Relaxed structures: Pd2Si

Biaxial strain was applied to Pd2Si in the (001) plane. Positive strain is tensile. The atoms and the rest of the lattice relaxed, so that the only stress is the imposed one.

Pd2Si (Fm-3m), relaxed in PBEsol (Quantum ESPRESSO):
{"group": "Fm-3m", "cell": {"a": 5.66}, "sites": [["Pd", "8c", 0.25, 0.25, 0.25], ["Si", "4a", 0, 0, 0]]}

Pd2Si (Fm-3m), relaxed in BLYP (SIESTA):
{"group": "Fm-3m", "cell": {"a": 5.859}, "sites": [["Pd", "8c", 0.25, 0.25, 0.25], ["Si", "4a", 0, 0, 0]]}

Pd2Si (Fm-3m), +0.5% biaxial strain in the (001) plane, relaxed in PBEsol (Quantum ESPRESSO):
{"group": "I4/mmm", "cell": {"a": 4.022, "c": 5.585}, "sites": [["Pd", "4d", 0, 0.5, 0.25], ["Si", "2a", 0, 0, 0]]}

Pd2Si (Fm-3m), +0.5% biaxial strain in the (001) plane, relaxed in PBE (VASP):
{"group": "I4/mmm", "cell": {"a": 4.072, "c": 5.653}, "sites": [["Pd", "4d", 0, 0.5, 0.25], ["Si", "2a", 0, 0, 0]]}

Pd2Si (Fm-3m), +0.5% biaxial strain in the (001) plane, relaxed in BLYP (SIESTA):
{"group": "I4/mmm", "cell": {"a": 4.164, "c": 5.767}, "sites": [["Pd", "4d", 0, 0.5, 0.25], ["Si", "2a", 0, 0, 0]]}

Pd2Si (Fm-3m), +1% biaxial strain in the (001) plane, relaxed in PBEsol (Quantum ESPRESSO):
{"group": "I4/mmm", "cell": {"a": 4.042, "c": 5.553}, "sites": [["Pd", "4d", 0, 0.5, 0.25], ["Si", "2a", 0, 0, 0]]}

Pd2Si (Fm-3m), +1% biaxial strain in the (001) plane, relaxed in PBE (VASP):
{"group": "I4/mmm", "cell": {"a": 4.093, "c": 5.62}, "sites": [["Pd", "4d", 0, 0.5, 0.25], ["Si", "2a", 0, 0, 0]]}

Pd2Si (Fm-3m), +1% biaxial strain in the (001) plane, relaxed in BLYP (SIESTA):
{"group": "I4/mmm", "cell": {"a": 4.184, "c": 5.719}, "sites": [["Pd", "4d", 0, 0.5, 0.25], ["Si", "2a", 0, 0, 0]]}

Pd2Si (Fm-3m), +1.5% biaxial strain in the (001) plane, relaxed in PBEsol (Quantum ESPRESSO):
{"group": "I4/mmm", "cell": {"a": 4.062, "c": 5.534}, "sites": [["Pd", "4d", 0, 0.5, 0.25], ["Si", "2a", 0, 0, 0]]}

Pd2Si (Fm-3m), +1.5% biaxial strain in the (001) plane, relaxed in PBE (VASP):
{"group": "I4/mmm", "cell": {"a": 4.113, "c": 5.599}, "sites": [["Pd", "4d", 0, 0.5, 0.25], ["Si", "2a", 0, 0, 0]]}

Pd2Si (Fm-3m), +1.5% biaxial strain in the (001) plane, relaxed in r2SCAN (VASP):
{"group": "I4/mmm", "cell": {"a": 4.085, "c": 5.562}, "sites": [["Pd", "4d", 0, 0.5, 0.25], ["Si", "2a", 0, 0, 0]]}

Pd2Si (Fm-3m), +1.5% biaxial strain in the (001) plane, relaxed in BLYP (SIESTA):
{"group": "I4/mmm", "cell": {"a": 4.205, "c": 5.696}, "sites": [["Pd", "4d", 0, 0.5, 0.25], ["Si", "2a", 0, 0, 0]]}

Pd2Si (Fm-3m), +1.5% biaxial strain in the (001) plane, other dimensions held, relaxed in PBEsol (Quantum ESPRESSO):
{"group": "I4/mmm", "cell": {"a": 4.062, "c": 5.66}, "sites": [["Pd", "4d", 0, 0.5, 0.25], ["Si", "2a", 0, 0, 0]]}

Pd2Si (Fm-3m), +1.5% biaxial strain in the (001) plane, other dimensions held, relaxed in PBE (VASP):
{"group": "I4/mmm", "cell": {"a": 4.113, "c": 5.731}, "sites": [["Pd", "4d", 0, 0.5, 0.25], ["Si", "2a", 0, 0, 0]]}

Pd2Si (Fm-3m), +1.5% biaxial strain in the (001) plane, other dimensions held, relaxed in BLYP (SIESTA):
{"group": "I4/mmm", "cell": {"a": 4.205, "c": 5.859}, "sites": [["Pd", "4d", 0, 0.5, 0.25], ["Si", "2a", 0, 0, 0]]}
